Relaxed structures: TaC

Biaxial strain was applied to TaC in the (001) plane. Positive strain is tensile. The atoms and the rest of the lattice relaxed, so that the only stress is the imposed one.

TaC (Fm-3m), -1% biaxial strain in the (001) plane, relaxed in PBE (VASP):
{"group": "I4/mmm", "cell": {"a": 3.135, "c": 4.491}, "sites": [["C", "2b", 0, 0, 0.5], ["Ta", "2a", 0, 0, 0]]}

TaC (Fm-3m), -2% biaxial strain in the (001) plane, relaxed in PBE (VASP):
{"group": "I4/mmm", "cell": {"a": 3.103, "c": 4.503}, "sites": [["C", "2b", 0, 0, 0.5], ["Ta", "2a", 0, 0, 0]]}

TaC (Fm-3m), -3% biaxial strain in the (001) plane, relaxed in PBE (VASP):
{"group": "I4/mmm", "cell": {"a": 3.072, "c": 4.517}, "sites": [["C", "2b", 0, 0, 0.5], ["Ta", "2a", 0, 0, 0]]}

TaC (Fm-3m), -3% biaxial strain in the (001) plane, other dimensions held, relaxed in PBE (VASP):
{"group": "I4/mmm", "cell": {"a": 3.072, "c": 4.478}, "sites": [["C", "2b", 0, 0, 0.5], ["Ta", "2a", 0, 0, 0]]}
